Relaxed structures: CdHgSe2

In CdHgSe2, every Se atom was replaced by S or Te. Each began in the structure of CdHgSe2, and the atoms and the lattice relaxed within its symmetry.

CdHgSe2 (R3m), relaxed in r2SCAN (our DFT code):
{"group": "R3m", "cell": {"a": 4.359, "c": 21.291}, "sites": [["Cd", "3a", 0, 0, 0.4992], ["Hg", "3a", 0, 0, 0], ["Se", "3a", 0, 0, 0.1257], ["Se", "3a", 0, 0, 0.6242]]}

CdHgSe2 (R3m), relaxed in AM05 (VASP):
{"group": "R3m", "cell": {"a": 4.347, "c": 21.239}, "sites": [["Cd", "3a", 0, 0, 0.4993], ["Hg", "3a", 0, 0, 0.9999], ["Se", "3a", 0, 0, 0.1256], ["Se", "3a", 0, 0, 0.6243]]}

CdHgS2 (R3m), relaxed in r2SCAN (our DFT code):
{"group": "R3m", "cell": {"a": 4.178, "c": 20.404}, "sites": [["Cd", "3a", 0, 0, 0.4991], ["Hg", "3a", 0, 0, 0], ["S", "3a", 0, 0, 0.1258], ["S", "3a", 0, 0, 0.6241]]}

CdHgS2 (R3m), relaxed in AM05 (VASP):
{"group": "R3m", "cell": {"a": 4.162, "c": 20.332}, "sites": [["Cd", "3a", 0, 0, 0.4992], ["Hg", "3a", 0, 0, 0], ["S", "3a", 0, 0, 0.1257], ["S", "3a", 0, 0, 0.6242]]}

CdHgTe2 (R3m), relaxed in r2SCAN (our DFT code):
{"group": "R3m", "cell": {"a": 4.646, "c": 22.711}, "sites": [["Cd", "3a", 0, 0, 0.5006], ["Hg", "3a", 0, 0, 0.0003], ["Te", "3a", 0, 0, 0.3754], ["Te", "3a", 0, 0, 0.8748]]}

CdHgTe2 (R3m), relaxed in AM05 (VASP):
{"group": "R3m", "cell": {"a": 4.624, "c": 22.609}, "sites": [["Cd", "3a", 0, 0, 0.4995], ["Hg", "3a", 0, 0, 0.9997], ["Te", "3a", 0, 0, 0.1251], ["Te", "3a", 0, 0, 0.6247]]}

CdHgS2 (R3m), held on the lattice of CdHgSe2, relaxed in r2SCAN (our DFT code):
{"group": "R3m", "cell": {"a": 4.359, "c": 21.291}, "sites": [["Cd", "3a", 0, 0, 0.4992], ["Hg", "3a", 0, 0, 0], ["S", "3a", 0, 0, 0.1258], ["S", "3a", 0, 0, 0.624]]}

CdHgS2 (R3m), held on the lattice of CdHgSe2, relaxed in PBEsol (our DFT code):
{"group": "R3m", "cell": {"a": 4.323, "c": 21.116}, "sites": [["Cd", "3a", 0, 0, 0.4993], ["Hg", "3a", 0, 0, 0.9999], ["S", "3a", 0, 0, 0.1256], ["S", "3a", 0, 0, 0.6242]]}

CdHgS2 (R3m), held on the lattice of CdHgSe2, relaxed in AM05 (VASP):
{"group": "R3m", "cell": {"a": 4.347, "c": 21.239}, "sites": [["Cd", "3a", 0, 0, 0.5007], ["Hg", "3a", 0, 0, 0.0001], ["S", "3a", 0, 0, 0.3758], ["S", "3a", 0, 0, 0.8744]]}
